Crystal record: Ca2SbI (R-3m)

Ca2SbI was derived from Ca2PI (R-3m) by replacing P by Sb.

Method
Quantum ESPRESSO relaxed the cell in PBEsol, with GBRV 1.5 ultrasoft PBEsol pseudopotentials, cutoffs of 40 Ry for the orbitals and 320 Ry for the density, and Gaussian smearing of 0.02 eV. That geometry also served for the hybrid HSEsol (VASP) and LAK (VASP). A copy was also relaxed with the machine-learned potential PET-OMAD-S.

Computing times, on virtual CPUs of a shared Intel Xeon server
Method | k-points | One run
PBEsol (Quantum ESPRESSO) | 8×8×8 | 2.9 min on 1 CPU
LAK (VASP) | 8×8×8 | not given
HSEsol (VASP) | 4×4×4 | not given
PET-OMAD-S | n/a | under 1 s on 1 CPU
One run is the wall time to compute the 4-atom cell from scratch, at fixed geometry with those k-points, plus any analysis of its bands, orbitals and charges, which differs between methods.

Spin-orbit coupling is left out of the properties listed below, though the crystal holds I and Sb. The formation energy's elemental references include the I2 molecule.

Structure
Trigonal, R-3m (No. 166, hexagonal axes), with a = 4.563 Å, c = 22.161 Å
Sb 3b (0, 0, 1/2)
Ca 6c (0, 0, 0.2363)
I 3a (0, 0, 0)

Ca has 3 I at 3.40 and 3 Sb at 3.05 Å.

Stability
At 0 K, PBEsol finds no imaginary vibration at the zone centre.

Properties
Property | Method and value
Band gap (eV) | PBEsol gives 1.01, HSEsol gives 1.67, LAK gives 1.45
Formation energy (eV/atom) | PBEsol gives −1.353, PET-OMAD-S gives −1.334
Volume per atom (Å³) | PBEsol gives 33.30, PET-OMAD-S gives 33.32
Bulk modulus (GPa) | PBEsol gives 28, PET-OMAD-S gives 27
Harmonic-mean electron mass (m_e) | PBEsol gives 0.375
Harmonic-mean hole mass (m_e) | PBEsol gives 0.45
Shear modulus (GPa) | PBEsol gives 16, PET-OMAD-S gives 16
Debye temperature from elasticity (K) | PBEsol gives 204, PET-OMAD-S gives 201
Highest TO phonon at Γ (cm⁻¹) | PBEsol gives 205, PET-OMAD-S gives 199

In PBEsol the gap is indirect; the valence edge is mainly Sb p and Ca d; the conduction edge is mainly Ca d.